Relaxed structures: NiAgIn4

In NiAgIn4, every Ag atom was replaced by Cu or Pd. Each began in the structure of NiAgIn4, and the atoms and the lattice relaxed within its symmetry.

NiAgIn4 (P4/mmm), relaxed in rMS-RPBEl (VASP):
{"group": "P4/mmm", "cell": {"a": 4.453, "c": 6.572}, "sites": [["Ag", "1d", 0.5, 0.5, 0.5], ["In", "4i", 0, 0.5, 0.2292], ["Ni", "1a", 0, 0, 0]]}

NiAgIn4 (P4/mmm), relaxed in LAK (VASP):
{"group": "P4/mmm", "cell": {"a": 4.55, "c": 6.824}, "sites": [["Ag", "1d", 0.5, 0.5, 0.5], ["In", "4i", 0, 0.5, 0.2248], ["Ni", "1a", 0, 0, 0]]}

NiCuIn4 (P4/mmm), relaxed in rMS-RPBEl (VASP):
{"group": "P4/mmm", "cell": {"a": 4.401, "c": 6.264}, "sites": [["Cu", "1d", 0.5, 0.5, 0.5], ["In", "4i", 0, 0.5, 0.2433], ["Ni", "1a", 0, 0, 0]]}

NiCuIn4 (P4/mmm), relaxed in LAK (VASP):
{"group": "P4/mmm", "cell": {"a": 4.495, "c": 6.404}, "sites": [["Cu", "1d", 0.5, 0.5, 0.5], ["In", "4i", 0, 0.5, 0.2434], ["Ni", "1a", 0, 0, 0]]}

NiPdIn4 (P4/mmm), relaxed in rMS-RPBEl (VASP):
{"group": "P4/mmm", "cell": {"a": 4.434, "c": 6.35}, "sites": [["In", "4i", 0, 0.5, 0.2402], ["Ni", "1a", 0, 0, 0], ["Pd", "1d", 0.5, 0.5, 0.5]]}

NiPdIn4 (P4/mmm), relaxed in LAK (VASP):
{"group": "P4/mmm", "cell": {"a": 4.524, "c": 6.541}, "sites": [["In", "4i", 0, 0.5, 0.2385], ["Ni", "1a", 0, 0, 0], ["Pd", "1d", 0.5, 0.5, 0.5]]}

NiCuIn4 (P4/mmm), held on the lattice of NiAgIn4, relaxed in r2SCAN (our DFT code):
{"group": "P4/mmm", "cell": {"a": 4.442, "c": 6.56}, "sites": [["Cu", "1d", 0.5, 0.5, 0.5], ["In", "4i", 0, 0.5, 0.2409], ["Ni", "1a", 0, 0, 0]]}

NiCuIn4 (P4/mmm), held on the lattice of NiAgIn4, relaxed in PBEsol (our DFT code):
{"group": "P4/mmm", "cell": {"a": 4.415, "c": 6.509}, "sites": [["Cu", "1d", 0.5, 0.5, 0.5], ["In", "4i", 0, 0.5, 0.2413], ["Ni", "1a", 0, 0, 0]]}

NiCuIn4 (P4/mmm), held on the lattice of NiAgIn4, relaxed in rMS-RPBEl (VASP):
{"group": "P4/mmm", "cell": {"a": 4.453, "c": 6.573}, "sites": [["Cu", "1d", 0.5, 0.5, 0.5], ["In", "4i", 0, 0.5, 0.2408], ["Ni", "1a", 0, 0, 0]]}

NiCuIn4 (P4/mmm), held on the lattice of NiAgIn4, relaxed in LAK (VASP):
{"group": "P4/mmm", "cell": {"a": 4.55, "c": 6.824}, "sites": [["Cu", "1d", 0.5, 0.5, 0.5], ["In", "4i", 0, 0.5, 0.2387], ["Ni", "1a", 0, 0, 0]]}
